Relaxed structures: Sb4S3Te3

Sheets with different numbers of (100) layers were taken from layered Sb4S3Te3, stacked as in the bulk. Indices refer to the conventional cell of the ordered crystal (Cm). Each sheet stands free in vacuum, and its atoms and in-plane lattice relaxed.

Sb4S3Te3 (Cm), relaxed in PBE+D3(BJ) (VASP):
{"group": "Cm", "cell": {"a": 19.248, "b": 4.071, "c": 7.032, "beta": 97.37}, "sites": [["S", "2a", 0.3223, 0.5, 0.6024], ["S", "2a", 0.3281, 0, 0.1169], ["S", "2a", 0.487, 0, 0.5077], ["Sb", "2a", 0.0871, 0, 0.6784], ["Sb", "2a", 0.1049, 0.5, 0.21], ["Sb", "2a", 0.396, 0.5, 0.3099], ["Sb", "2a", 0.3974, 0, 0.7874], ["Te", "2a", 0.1825, 0.5, 0.8829], ["Te", "2a", 0.198, 0, 0.4043], ["Te", "2a", 0.4965, 0.5, 0.0003]]}

A sheet of Sb4S3Te3 (Cm), 1 layer, relaxed in PBE+D3(BJ) (VASP):
10
Lattice="4.0474 0 0 0 6.9633 0 0 0 20.1737" pbc="T T F"
S 0 2.326 6.476
S 2.024 5.726 6.6
Sb 2.024 1.208 7.891
Sb 0 4.53 7.858
S 2.024 3.397 9.658
Te 0 6.937 9.873
Sb 0 2.471 11.487
Sb 2.024 5.755 11.96
Te 2.024 1.308 13.355
Te 0 4.641 13.765

A sheet of Sb4S3Te3 (Cm), 2 layers, relaxed in PBE+D3(BJ) (VASP):
20
Lattice="4.0558 0 0 0 6.9817 0 0 0 29.722" pbc="T T F"
S 0 2.328 6.411
S 2.028 5.729 6.548
Sb 2.028 1.206 7.811
Sb 0 4.534 7.806
S 2.028 3.397 9.611
Te 0 6.952 9.781
Sb 0 2.456 11.432
Sb 2.028 5.77 11.836
Te 2.028 1.278 13.296
Te 0 4.634 13.629
S 2.028 3.558 16.115
S 0 0.011 16.219
Sb 0 2.44 17.529
Sb 2.028 5.786 17.5
S 0 4.655 19.283
Te 2.028 1.211 19.494
Sb 2.028 3.713 21.118
Sb 0 0.023 21.566
Te 0 2.541 22.973
Te 2.028 5.888 23.371
